Relaxed structures: CdI2

The crystal structure of CdI2 was changed from R-3m to P63mc, P3m1 or octahedral (1T). The composition was held, and the atoms and the lattice relaxed within each structure's symmetry.

CdI2 (P63mc), relaxed in rVV10:
{"group": "P6_3mc", "cell": {"a": 4.311, "c": 13.625}, "sites": [["Cd", "2b", "1/3", "2/3", 0.9999], ["I", "2a", 0, 0, 0.1285], ["I", "2b", "1/3", "2/3", 0.3715]]}

CdI2 (P3m1), relaxed in rVV10:
{"group": "P3m1", "cell": {"a": 4.311, "c": 20.422}, "sites": [["Cd", "1a", 0, 0, 0.6666], ["Cd", "1b", "1/3", "2/3", 0.0001], ["Cd", "1b", "1/3", "2/3", 0.3331], ["I", "1a", 0, 0, 0.2475], ["I", "1a", 0, 0, 0.9145], ["I", "1b", "1/3", "2/3", 0.581], ["I", "1c", "2/3", "1/3", 0.0859], ["I", "1c", "2/3", "1/3", 0.4189], ["I", "1c", "2/3", "1/3", 0.7524]]}

CdI2 (P-3m1), relaxed in rVV10:
{"group": "P-3m1", "cell": {"a": 4.312, "c": 6.804}, "sites": [["Cd", "1a", 0, 0, 0], ["I", "2d", "1/3", "2/3", 0.2572]]}
